Relaxed structures: Si

The amount of Al in Si was varied, by putting it in place of one Si atom (site 1 of 4) in cells of 48, 32 and 16 atoms. In each cell the atoms and the lattice relaxed.

Al substituting for Si (site 1 of 4) in Si (C2/m), 2.08% Al, spin-polarized, relaxed in r2SCAN:
48
Lattice="-5.5282 -6.8728 -5.7718 -5.5282 -6.8728 5.7718 -7.1874 6.9018 -5.7718" pbc="T T T"
Si -8.539 -3.754 -7.699
Si -14.921 -3.74 -7.712
Si -12.748 -2.9 -7.701
Si -11.813 -0.747 -7.691
Si -12.876 -6.064 -5.772
Si -6.408 -6.109 -5.772
Si -11.912 -3.926 -5.772
Si -9.715 -3.128 -5.772
Si -10.4 -0.808 -5.772
Si -8.656 0.831 -5.772
Si -9.373 3.148 -5.772
Si -7.198 3.963 -5.772
Si -11.813 -0.747 -3.852
Si -15.945 -7.674 -3.847
Si -9.518 -7.659 -3.802
Si -7.794 -6.054 -3.82
Si -14.221 -6.031 -3.837
Si -8.539 -3.754 -3.845
Si -14.921 -3.74 -3.832
Si -12.748 -2.9 -3.843
Si -6.368 -2.913 -3.844
Si -5.46 -0.754 -3.847
Si -7.251 0.776 -3.841
Si -6.353 2.942 -3.842
Si -3.99 -0.786 -1.97
Si -2.266 0.819 -1.952
Si -11.897 -9.786 -1.928
Si -10.988 -7.627 -1.925
Si -12.78 -6.096 -1.931
Si -6.379 -6.09 -1.908
Si -11.881 -3.931 -1.929
Si -5.51 -3.916 -1.896
Si -9.705 -3.117 -1.923
Si -3.335 -3.086 -1.923
Si -10.417 -0.801 -1.925
Si -8.693 0.841 -1.935
Si -11.041 -10.821 0
Si -8.87 -10.007 0
Si -9.577 -7.701 0
Si -7.825 -6.087 0
Si -8.562 -3.801 0
Si -6.441 -2.891 0
Si -11.823 -0.747 0
Al -5.456 -0.671 0
Si -6.379 -6.09 1.908
Si -5.51 -3.916 1.896
Si -9.705 -3.117 1.923
Si -3.335 -3.086 1.923

Al substituting for Si (site 1 of 4) in Si (C2/m), 2.08% Al, spin-polarized, relaxed in PBEsol:
48
Lattice="-5.5165 -6.8527 -5.7599 -5.5165 -6.8527 5.7599 -7.173 6.8822 -5.7599" pbc="T T T"
Si -14.891 -3.732 -7.697
Si -8.52 -3.743 -7.683
Si -12.722 -2.888 -7.685
Si -11.784 -0.741 -7.674
Si -12.859 -6.052 -5.76
Si -6.401 -6.096 -5.76
Si -11.892 -3.919 -5.76
Si -9.697 -3.122 -5.76
Si -10.375 -0.81 -5.76
Si -8.638 0.828 -5.76
Si -9.353 3.137 -5.76
Si -7.18 3.953 -5.76
Si -15.913 -7.654 -3.839
Si -9.495 -7.635 -3.792
Si -14.195 -6.015 -3.826
Si -7.775 -6.034 -3.809
Si -14.89 -3.732 -3.822
Si -8.52 -3.743 -3.837
Si -12.722 -2.888 -3.834
Si -6.352 -2.902 -3.834
Si -11.784 -0.741 -3.846
Si -5.443 -0.749 -3.839
Si -7.24 0.768 -3.833
Si -6.342 2.93 -3.833
Si -3.979 -0.782 -1.968
Si -2.259 0.819 -1.951
Si -11.869 -9.755 -1.926
Si -10.96 -7.601 -1.92
Si -12.757 -6.084 -1.927
Si -6.366 -6.073 -1.901
Si -11.858 -3.923 -1.927
Si -5.501 -3.903 -1.886
Si -9.685 -3.107 -1.919
Si -3.328 -3.074 -1.918
Si -10.396 -0.802 -1.921
Si -8.678 0.837 -1.934
Si -11.02 -10.794 0
Si -8.851 -9.98 0
Si -9.556 -7.682 0
Si -7.809 -6.07 0
Si -8.543 -3.791 0
Si -6.431 -2.863 0
Si -11.795 -0.741 0
Al -5.434 -0.65 0
Si -6.366 -6.073 1.901
Si -5.501 -3.903 1.886
Si -9.685 -3.107 1.919
Si -3.328 -3.074 1.918

Al substituting for Si (site 1 of 4) in Si (C2/m), 2.08% Al, spin-polarized, relaxed in HSE06:
48
Lattice="-5.5225 -6.8771 -5.7711 -5.5225 -6.8771 5.7711 -7.1628 6.8923 -5.7711" pbc="T T T"
Si -14.891 -3.757 -7.712
Si -8.521 -3.767 -7.698
Si -12.718 -2.915 -7.7
Si -11.784 -0.762 -7.69
Si -12.855 -6.075 -5.771
Si -6.405 -6.113 -5.771
Si -11.891 -3.939 -5.771
Si -9.694 -3.136 -5.771
Si -10.376 -0.822 -5.771
Si -8.634 0.823 -5.771
Si -9.35 3.134 -5.771
Si -7.174 3.952 -5.771
Si -11.784 -0.762 -3.852
Si -15.916 -7.692 -3.846
Si -9.509 -7.665 -3.802
Si -7.779 -6.062 -3.818
Si -14.194 -6.044 -3.836
Si -14.891 -3.757 -3.831
Si -8.521 -3.767 -3.845
Si -12.718 -2.915 -3.842
Si -6.35 -2.923 -3.843
Si -5.442 -0.763 -3.848
Si -7.234 0.769 -3.841
Si -6.337 2.935 -3.842
Si -3.986 -0.787 -1.969
Si -2.256 0.815 -1.953
Si -11.873 -9.8 -1.928
Si -10.964 -7.64 -1.923
Si -12.757 -6.108 -1.931
Si -6.374 -6.093 -1.908
Si -11.859 -3.942 -1.929
Si -5.507 -3.919 -1.896
Si -9.683 -3.123 -1.922
Si -3.334 -3.082 -1.922
Si -10.393 -0.814 -1.925
Si -8.671 0.833 -1.935
Si -11.031 -10.829 0
Si -8.861 -10.008 0
Si -9.566 -7.708 0
Si -7.81 -6.093 0
Si -8.543 -3.813 0
Si -6.424 -2.896 0
Si -11.795 -0.762 0
Al -5.438 -0.677 0
Si -6.374 -6.093 1.908
Si -5.507 -3.919 1.895
Si -9.683 -3.123 1.922
Si -3.334 -3.082 1.922

Al substituting for Si (site 1 of 4) in Si (C2/m), 3.12% Al, relaxed in r2SCAN:
32
Lattice="0.808 -6.8902 -5.7935 -5.5329 -6.8943 1.9321 -6.3414 -0.0021 -7.7261" pbc="T T T"
Si -8.87 -10.007 -11.578
Si -4.621 -7.667 -9.662
Si -5.511 -3.943 -9.654
Si -7.746 -10.678 -9.642
Si -5.562 -9.822 -9.642
Si -6.392 -6.115 -9.637
Si -3.185 -7.706 -7.78
Si -1.449 -6.122 -7.761
Si -8.866 -9.998 -7.71
Si -9.587 -7.692 -7.714
Si -7.855 -6.053 -7.74
Si -6.369 -2.922 -7.73
Si -7.739 -10.737 -5.795
Si -5.605 -9.82 -5.792
Si -10.975 -7.656 -5.791
Al -4.607 -7.593 -5.795
Si -6.521 -6.103 -5.795
Si -0.084 -6.129 -5.793
Si -5.557 -3.962 -5.79
Si -3.351 -3.157 -5.797
Si -4.718 -10.846 -3.88
Si -9.584 -7.726 -3.867
Si -2.194 -3.812 -3.863
Si -3.182 -7.7 -3.811
Si -7.853 -6.085 -3.845
Si -1.442 -6.105 -3.833
Si -6.392 -6.125 -1.954
Si -3.339 -3.107 -1.955
Si -5.55 -9.831 -1.939
Si -4.616 -7.669 -1.924
Si -5.523 -3.948 -1.919
Si -2.217 -3.752 -0.015

Al substituting for Si (site 1 of 4) in Si (C2/m), 3.12% Al, relaxed in PBEsol:
32
Lattice="0.809 -6.8794 -5.7738 -5.5182 -6.8831 1.9281 -6.3247 0.0008 -7.6999" pbc="T T T"
Si -8.843 -9.992 -11.536
Si -7.723 -10.664 -9.605
Si -5.546 -9.801 -9.603
Si -4.607 -7.651 -9.627
Si -6.372 -6.102 -9.601
Si -5.496 -3.933 -9.621
Si -3.169 -7.696 -7.754
Si -8.84 -9.974 -7.68
Si -9.557 -7.678 -7.687
Si -1.441 -6.11 -7.737
Si -7.836 -6.036 -7.715
Si -6.351 -2.908 -7.703
Si -7.714 -10.721 -5.772
Si -5.588 -9.79 -5.77
Si -10.943 -7.637 -5.771
Al -4.593 -7.569 -5.775
Si -6.508 -6.092 -5.772
Si -0.082 -6.121 -5.773
Si -5.548 -3.955 -5.767
Si -3.345 -3.152 -5.778
Si -4.704 -10.833 -3.869
Si -9.556 -7.718 -3.85
Si -2.187 -3.811 -3.851
Si -3.165 -7.694 -3.798
Si -7.836 -6.074 -3.826
Si -1.436 -6.094 -3.818
Si -5.534 -9.814 -1.935
Si -4.601 -7.658 -1.919
Si -6.372 -6.118 -1.948
Si -5.509 -3.944 -1.904
Si -3.33 -3.101 -1.95
Si -2.21 -3.747 -0.015

Al substituting for Si (site 1 of 4) in Si (C2/m), 3.12% Al, relaxed in HSE06:
32
Lattice="0.8137 -6.8752 -5.7895 -5.5283 -6.8763 1.9334 -6.3396 0.0035 -7.721" pbc="T T T"
Si -8.86 -9.979 -11.567
Si -4.615 -7.646 -9.656
Si -7.734 -10.65 -9.632
Si -5.554 -9.799 -9.637
Si -6.388 -6.097 -9.628
Si -5.506 -3.928 -9.647
Si -3.178 -7.688 -7.776
Si -1.443 -6.102 -7.756
Si -8.859 -9.971 -7.703
Si -9.58 -7.672 -7.708
Si -7.85 -6.03 -7.733
Si -6.366 -2.913 -7.724
Si -7.728 -10.706 -5.788
Si -5.596 -9.794 -5.784
Si -10.969 -7.632 -5.786
Al -4.598 -7.569 -5.791
Si -6.516 -6.089 -5.789
Si -0.078 -6.113 -5.789
Si -5.553 -3.95 -5.786
Si -3.351 -3.149 -5.793
Si -4.708 -10.816 -3.873
Si -9.578 -7.708 -3.862
Si -2.189 -3.801 -3.86
Si -3.175 -7.684 -3.807
Si -7.847 -6.064 -3.84
Si -1.437 -6.086 -3.829
Si -6.388 -6.107 -1.951
Si -3.337 -3.098 -1.953
Si -5.544 -9.806 -1.934
Si -4.61 -7.648 -1.923
Si -5.519 -3.931 -1.915
Si -2.213 -3.742 -0.013

Al substituting for Si (site 1 of 4) in Si (C2/m), 6.25% Al, relaxed in r2SCAN:
16
Lattice="-0.836 6.9001 1.9121 6.4241 -0.0157 3.8362 6.4259 -0.0079 -3.8392" pbc="T T T"
Si 4.109 0.83 -1.906
Si 5.568 3.966 -1.932
Si 8.003 6.04 -0.062
Si 11.963 0.749 0.003
Si 5.493 0.806 -0.001
Si 6.414 2.964 0.016
Si 8.62 3.741 -0.015
Si 2.209 3.753 0.009
Si 4.116 0.769 1.91
Si 3.336 3.018 1.925
Si 9.798 3.114 1.906
Si 5.463 3.956 1.92
Si 0.078 6.133 1.911
Al 6.514 6.168 1.904
Si 6.425 2.946 3.807
Si 8.003 6.058 3.877

Al substituting for Si (site 1 of 4) in Si (C2/m), 6.25% Al, relaxed in PBEsol:
16
Lattice="-0.8352 6.8853 1.904 6.4094 -0.0177 3.824 6.4115 -0.0076 -3.8273" pbc="T T T"
Si 4.099 0.831 -1.901
Si 5.558 3.958 -1.926
Si 7.986 6.022 -0.07
Si 11.934 0.743 0.003
Si 5.482 0.803 -0.003
Si 6.394 2.958 0.024
Si 2.203 3.745 0.009
Si 8.598 3.731 -0.016
Si 4.11 0.761 1.903
Si 3.325 2.999 1.919
Si 9.777 3.104 1.898
Si 5.44 3.963 1.917
Si 0.078 6.122 1.901
Al 6.509 6.162 1.895
Si 6.406 2.936 3.788
Si 7.987 6.04 3.865
